Relaxed structures: Fe9CoPt2

The amount of Mn in Fe9CoPt2 was varied, by putting it in place of one Fe atom (site 4 of 6) in cells of 24 and 12 atoms. In each cell the atoms and the lattice relaxed.

Mn substituting for Fe (site 4 of 6) in Fe9CoPt2 (P2/m), 5.56% Mn, spin-polarized, relaxed in PBEsol:
{"group": "C2/m", "cell": {"a": 10.055, "b": 8.118, "c": 8.658, "beta": 124.69}, "sites": [["Co", "4g", 0, 0.2504, 0], ["Fe", "2d", 0, 0.5, 0.5], ["Fe", "4e", 0.25, 0.25, 0], ["Fe", "4i", 0.0881, 0.5, 0.8346], ["Fe", "4i", 0.0887, 0, 0.838], ["Fe", "4i", 0.1528, 0, 0.1549], ["Fe", "4i", 0.1529, 0.5, 0.1551], ["Fe", "4i", 0.2472, 0.5, 0.4996], ["Fe", "8j", 0.0754, 0.2493, 0.3226], ["Mn", "2c", 0, 0, 0.5], ["Pt", "8j", 0.1735, 0.2503, 0.6696]]}

Mn substituting for Fe (site 4 of 6) in Fe9CoPt2 (P2/m), 11.1% Mn, spin-polarized, relaxed in PBEsol:
12
Lattice="0 -4.0774 0 -4.9754 0 -0.6851 0.9956 0 -7.035" pbc="T T T"
Fe -2.408 0 -6.389
Fe 0.025 0 -6.005
Pt -3.444 -2.039 -5.272
Fe -0.973 -2.039 -4.993
Fe -1.99 0 -3.86
Mn 0.498 0 -3.518
Fe -3.006 -2.039 -2.727
Pt -0.536 -2.039 -2.448
Fe -4.005 0 -1.716
Fe -1.572 0 -1.331
Co -2.488 -2.039 -0.343
Fe 0 -2.039 0
